Computed properties of Nb4VB6 (Cmmm)

This crystal was built from Ta4VB6 (Cmmm) by replacing Ta by Nb.

Method
r2SCAN: meta-GGA DFT (VASP), gave the structure
PET-MAD-S 1.6: machine-learned potential, relaxed for itself
SOGGA11: plane-wave DFT (VASP), relaxed for itself

Computing times, on virtual CPUs of a shared Intel Xeon server
Method | k-points | One run
r2SCAN (VASP) | 10×10×3 | 3.3 min on 4 CPUs
SOGGA11 (VASP) | 10×10×3 | 3.7 min on 2 CPUs
PET-MAD-S 1.6 | n/a | under 1 s on 1 CPU
One run is the wall time to compute the 11-atom cell from scratch, at fixed geometry with those k-points, plus any analysis of its bands, orbitals and charges, which differs between methods.

SOGGA11 is a GGA of the Minnesota family, which keeps the gradient expansion to second order and was otherwise fitted to molecules. The density of states is a broadened average over interpolated bands, and can be 20% or more from the value at the Fermi level itself.

Structure
data_Nb4VB6
_symmetry_space_group_name_H-M 'Cmmm'
_symmetry_Int_Tables_number 65
_cell_length_a 3.121
_cell_length_b 22.594
_cell_length_c 3.261
_cell_angle_alpha 90
_cell_angle_beta 90
_cell_angle_gamma 90
loop_
_atom_site_label
_atom_site_fract_x
_atom_site_fract_y
_atom_site_fract_z
B1 0 0.2726 0
B2 0 0.0785 0.5
B3 0 0.4622 0.5
V1 0 0 0
Nb1 0 0.3879 0
Nb2 0 0.1933 0.5

Stability
At 0 K, PET-MAD-S 1.6 finds no imaginary vibration in a supercell of 44 atoms.

Properties
Formation energy (eV/atom): r2SCAN gives −0.802, PET-MAD-S 1.6 gives −0.820, SOGGA11 gives −0.727
Volume per atom (Å³): r2SCAN gives 10.45, PET-MAD-S 1.6 gives 10.50, SOGGA11 gives 10.61
Bulk modulus (GPa): PET-MAD-S 1.6 gives 222
Density of states within 0.4 eV of E_F (states/eV per atom): r2SCAN gives 0.32, SOGGA11 gives 0.36

It has no band gap in r2SCAN, and the states at the Fermi level are mainly Nb d and V d.